Relaxed structures: Sr2Au4Ga3Ge

In Sr2Au4Ga3Ge, one Ga atom in 9 (4-fold site) was replaced by Zn or In. All runs used one cell of 30 atoms, in which the atoms and the lattice relaxed.

Sr2Au4Ga3Ge (C222), relaxed in r2SCAN (VASP):
{"group": "C222", "cell": {"a": 6.41, "b": 6.415, "c": 10.441}, "sites": [["Au", "2a", 0, 0, 0], ["Au", "2b", 0, 0.5, 0], ["Au", "4k", 0.25, 0.25, 0.3694], ["Ga", "2c", 0, 0.5, 0.5], ["Ga", "4k", 0.25, 0.25, 0.1234], ["Ge", "2d", 0, 0, 0.5], ["Sr", "4k", 0.25, 0.25, 0.7483]]}

Sr2Au4Ga3Ge (started in C222), relaxed in PBEsol (VASP) (doubtful: it relaxed to a cell whose proportions differ from the given one's by over 8%):
{"group": "P-4m2", "cell": {"a": 4.491, "c": 10.409}, "sites": [["Au", "1a", 0, 0, 0], ["Au", "1b", 0.5, 0.5, 0], ["Au", "2g", 0, 0.5, 0.3688], ["Ga", "1c", 0.5, 0.5, 0.5], ["Ga", "2g", 0, 0.5, 0.1244], ["Ge", "1d", 0, 0, 0.5], ["Sr", "2g", 0, 0.5, 0.7486]]}

Zn substituting for Ga (4-fold site) in Sr2Au4Ga3Ge (C222), 1 in 9, relaxed in r2SCAN (VASP):
{"group": "C222", "cell": {"a": 6.407, "b": 19.217, "c": 10.42}, "sites": [["Au", "2a", 0, 0, 0], ["Au", "2b", 0, 0.5, 0], ["Au", "4g", 0, 0.1658, 0], ["Au", "4g", 0, 0.3341, 0], ["Au", "4k", 0.25, 0.25, 0.3693], ["Au", "8l", 0.2479, 0.0838, 0.6291], ["Ga", "4h", 0, 0.1683, 0.5], ["Ga", "4k", 0.25, 0.25, 0.1224], ["Ga", "8l", 0.2495, 0.4173, 0.8754], ["Ge", "2d", 0, 0, 0.5], ["Ge", "4h", 0, 0.3342, 0.5], ["Sr", "4k", 0.25, 0.25, 0.7499], ["Sr", "8l", 0.2498, 0.0835, 0.2526], ["Zn", "2c", 0, 0.5, 0.5]]}

Zn substituting for Ga (4-fold site) in Sr2Au4Ga3Ge (C222), 1 in 9, relaxed in PBEsol (VASP) (doubtful: it relaxed to a cell whose proportions differ from the given one's by over 8%):
{"group": "C222", "cell": {"a": 6.341, "b": 19.026, "c": 10.397}, "sites": [["Au", "2a", 0, 0, 0], ["Au", "2b", 0, 0.5, 0], ["Au", "4g", 0, 0.1656, 0], ["Au", "4g", 0, 0.3343, 0], ["Au", "4k", 0.25, 0.25, 0.3684], ["Au", "8l", 0.2481, 0.0838, 0.6294], ["Ga", "4h", 0, 0.1682, 0.5], ["Ga", "4k", 0.25, 0.25, 0.1234], ["Ga", "8l", 0.2497, 0.4174, 0.8739], ["Ge", "2d", 0, 0, 0.5], ["Ge", "4h", 0, 0.334, 0.5], ["Sr", "4k", 0.25, 0.25, 0.7504], ["Sr", "8l", 0.2498, 0.4166, 0.2526], ["Zn", "2c", 0, 0.5, 0.5]]}

Zn substituting for Ga (4-fold site) in Sr2Au4Ga3Ge (C222), 1 in 9, relaxed in vdW-DF2 (VASP) (doubtful: it relaxed to a cell whose proportions differ from the given one's by over 8%):
{"group": "C222", "cell": {"a": 6.969, "b": 20.824, "c": 10.358}, "sites": [["Au", "2a", 0, 0, 0], ["Au", "2b", 0, 0.5, 0], ["Au", "4g", 0, 0.1654, 0], ["Au", "4g", 0, 0.3338, 0], ["Au", "4k", 0.25, 0.25, 0.3678], ["Au", "8l", 0.2477, 0.0833, 0.6275], ["Ga", "4h", 0, 0.1689, 0.5], ["Ga", "4k", 0.25, 0.25, 0.1141], ["Ga", "8l", 0.2483, 0.4173, 0.8822], ["Ge", "2d", 0, 0, 0.5], ["Ge", "4h", 0, 0.334, 0.5], ["Sr", "4k", 0.25, 0.25, 0.7535], ["Sr", "8l", 0.2494, 0.0832, 0.2502], ["Zn", "2c", 0, 0.5, 0.5]]}

In substituting for Ga (4-fold site) in Sr2Au4Ga3Ge (C222), 1 in 9, relaxed in r2SCAN (VASP):
{"group": "C222", "cell": {"a": 6.431, "b": 19.299, "c": 10.508}, "sites": [["Au", "2a", 0, 0, 0], ["Au", "2b", 0, 0.5, 0], ["Au", "4g", 0, 0.1689, 0], ["Au", "4g", 0, 0.3308, 0], ["Au", "4k", 0.25, 0.25, 0.3721], ["Au", "8l", 0.2375, 0.0864, 0.6384], ["Ga", "4h", 0, 0.1667, 0.5], ["Ga", "4k", 0.25, 0.25, 0.1266], ["Ga", "8l", 0.2496, 0.4153, 0.8813], ["Ge", "2d", 0, 0, 0.5], ["Ge", "4h", 0, 0.3345, 0.5], ["In", "2c", 0, 0.5, 0.5], ["Sr", "4k", 0.25, 0.25, 0.7474], ["Sr", "8l", 0.2498, 0.0843, 0.2467]]}

In substituting for Ga (4-fold site) in Sr2Au4Ga3Ge (C222), 1 in 9, relaxed in PBEsol (VASP) (doubtful: it relaxed to a cell whose proportions differ from the given one's by over 8%):
{"group": "C222", "cell": {"a": 6.366, "b": 19.11, "c": 10.481}, "sites": [["Au", "2a", 0, 0, 0], ["Au", "2b", 0, 0.5, 0], ["Au", "4g", 0, 0.1691, 0], ["Au", "4g", 0, 0.3306, 0], ["Au", "4k", 0.25, 0.25, 0.3716], ["Au", "8l", 0.2378, 0.0863, 0.6387], ["Ga", "4h", 0, 0.1668, 0.5], ["Ga", "4k", 0.25, 0.25, 0.1284], ["Ga", "8l", 0.2497, 0.4152, 0.8803], ["Ge", "2d", 0, 0, 0.5], ["Ge", "4h", 0, 0.3345, 0.5], ["In", "2c", 0, 0.5, 0.5], ["Sr", "4k", 0.25, 0.25, 0.7477], ["Sr", "8l", 0.2499, 0.4158, 0.2464]]}

In substituting for Ga (4-fold site) in Sr2Au4Ga3Ge (C222), 1 in 9, relaxed in vdW-DF2 (VASP) (doubtful: it relaxed to a cell whose proportions differ from the given one's by over 8%):
{"group": "C222", "cell": {"a": 6.994, "b": 20.771, "c": 10.516}, "sites": [["Au", "2a", 0, 0, 0], ["Au", "2b", 0, 0.5, 0], ["Au", "4g", 0, 0.1677, 0], ["Au", "4g", 0, 0.3314, 0], ["Au", "4k", 0.25, 0.25, 0.3701], ["Au", "8l", 0.2308, 0.0876, 0.6381], ["Ga", "4h", 0, 0.1691, 0.5], ["Ga", "4k", 0.25, 0.25, 0.1186], ["Ga", "8l", 0.2476, 0.4161, 0.887], ["Ge", "2d", 0, 0, 0.5], ["Ge", "4h", 0, 0.3351, 0.5], ["In", "2c", 0, 0.5, 0.5], ["Sr", "4k", 0.25, 0.25, 0.7522], ["Sr", "8l", 0.2445, 0.085, 0.2429]]}
